Relaxed structures from a DFT study of Rh on Zr's site in ZrO2 (P21/c)

They can include metastable forms and reference structures, such as a clean host or a free molecule. Learned potentials proposed many of the starting structures, and made any amorphous part.

A periodic cell (O48RhZr23, charge +5, net moment 6 μB), relaxed in DD-RSH-CAM with forces of up to 0.12 eV/Å left:
72
Lattice="6.0144 -5.2253 -5.2696 6.0144 5.2253 -5.2696 3.4302 0 10.5104" pbc="T T T"
O 8.591 0.919 -7.151
Zr 10.228 -0.248 -6.783
Zr 7.446 2.375 -6.391
O 9.014 -1.71 -5.979
O 10.978 1.312 -5.472
O 11.363 -1.265 -5.151
O 6.227 -1.212 -5.151
O 6.193 4.287 -5.014
O 8.159 1.723 -4.493
O 7.887 -3.687 -4.444
Zr 9.924 2.708 -4.254
Zr 9.879 -2.331 -4.148
Zr 4.823 2.947 -4.133
Zr 12.14 0.214 -3.786
Zr 6.937 0.234 -3.716
O 8.576 -0.996 -3.389
O 5.441 -3.974 -2.949
O 10.558 1.304 -2.821
O 5.402 1.405 -2.733
O 10.978 -1.355 -2.557
O 5.756 -1.346 -2.514
O 5.882 3.936 -2.471
O 7.723 0.893 -1.872
O 12.852 0.885 -1.904
O 7.7 -4.325 -1.847
O 2.506 0.94 -1.806
Zr 14.497 -0.264 -1.592
Zr 9.414 -0.218 -1.556
Zr 4.231 -0.175 -1.528
Zr 6.537 -2.748 -1.122
Zr 6.534 2.346 -1.083
O 3.061 -1.681 -0.766
O 8.211 3.496 -0.833
O 8.223 -1.678 -0.739
O 10.109 1.239 -0.163
O 4.873 1.29 -0.091
O 10.596 -1.322 0.092
O 5.393 -1.249 0.114
O 7.301 -3.507 0.745
O 12.418 1.723 0.745
O 7.265 1.608 0.769
Zr 9.055 -2.49 1.024
Zr 8.961 2.748 1.078
Zr 11.242 0.21 1.473
Zr 5.91 0.261 1.516
O 2.45 -0.886 1.812
Rh 0.899 0.103 1.828
O 7.776 4.259 1.822
O 12.891 -1.021 1.904
O 7.688 -0.949 1.859
O 9.66 -3.903 2.456
O 4.428 1.346 2.505
O 9.661 1.284 2.472
O 4.831 -1.337 2.712
O 10.04 -1.332 2.685
O 10.097 3.845 2.769
O 6.8 0.903 3.436
Zr 3.435 -0.219 3.834
Zr 8.563 -0.126 3.782
Zr 10.776 -2.738 4.005
Zr 5.645 -2.86 4.129
Zr 5.654 2.447 4.092
O 7.345 -1.692 4.396
O 7.384 3.488 4.504
O 9.002 -3.727 4.876
O 9.249 1.377 5.135
O 4.152 1.253 5.157
O 4.493 -1.303 5.4
O 6.468 1.691 6.091
Zr 8.062 -2.324 6.335
Zr 5.12 0.084 6.862
O 6.896 -0.829 7.079

A periodic cell (O48RhZr23, charge +5, net moment 6 μB), relaxed in HSE06:
72
Lattice="6.0144 -5.2253 -5.2696 6.0144 5.2253 -5.2696 3.4302 0 10.5104" pbc="T T T"
O 8.587 0.896 -7.131
Zr 10.241 -0.257 -6.788
Zr 7.442 2.368 -6.4
O 9.027 -1.732 -6.003
O 10.951 1.307 -5.463
O 11.379 -1.272 -5.17
O 6.232 -1.211 -5.159
O 6.212 4.309 -5.028
O 8.127 1.748 -4.47
O 7.879 -3.686 -4.441
Zr 9.88 -2.351 -4.158
Zr 9.898 2.728 -4.242
Zr 4.824 2.933 -4.144
Zr 12.119 0.214 -3.789
Zr 6.927 0.228 -3.717
O 8.58 -0.993 -3.416
O 5.453 -3.994 -2.947
O 10.526 1.309 -2.811
O 5.386 1.406 -2.721
O 10.99 -1.362 -2.574
O 5.766 -1.357 -2.522
O 5.919 3.93 -2.498
O 12.817 0.855 -1.879
O 7.686 -4.337 -1.8
O 2.489 0.917 -1.776
O 7.705 0.862 -1.848
Zr 9.422 -0.22 -1.565
Zr 14.501 -0.245 -1.6
Zr 4.234 -0.171 -1.53
Zr 6.52 -2.745 -1.106
Zr 6.539 2.344 -1.079
O 3.069 -1.701 -0.799
O 8.231 -1.7 -0.765
O 8.228 3.471 -0.841
O 10.089 1.237 -0.15
O 4.872 1.283 -0.084
O 10.606 -1.309 0.082
O 5.391 -1.244 0.107
O 7.268 -3.463 0.792
O 7.263 1.626 0.801
O 12.4 1.748 0.772
Zr 9.046 -2.475 1.035
Zr 8.975 2.764 1.083
Zr 5.917 0.249 1.523
Zr 11.236 0.209 1.478
O 7.705 -0.919 1.839
O 2.485 -0.849 1.809
Rh 0.95 0.101 1.813
O 7.792 4.299 1.786
O 12.906 -1.004 1.872
O 9.644 -3.896 2.469
O 4.419 1.34 2.519
O 9.651 1.291 2.482
O 4.852 -1.34 2.709
O 10.06 -1.331 2.677
O 10.116 3.849 2.76
O 6.783 0.871 3.475
Zr 3.432 -0.222 3.832
Zr 8.568 -0.128 3.773
Zr 10.754 -2.742 4.029
Zr 5.628 -2.863 4.125
Zr 5.651 2.446 4.101
O 7.371 -1.738 4.364
O 7.408 3.468 4.473
O 8.989 -3.734 4.893
O 9.239 1.373 5.14
O 4.127 1.259 5.167
O 4.52 -1.302 5.383
O 6.45 1.727 6.117
Zr 8.071 -2.338 6.338
Zr 5.121 0.102 6.85
O 6.921 -0.786 7.034
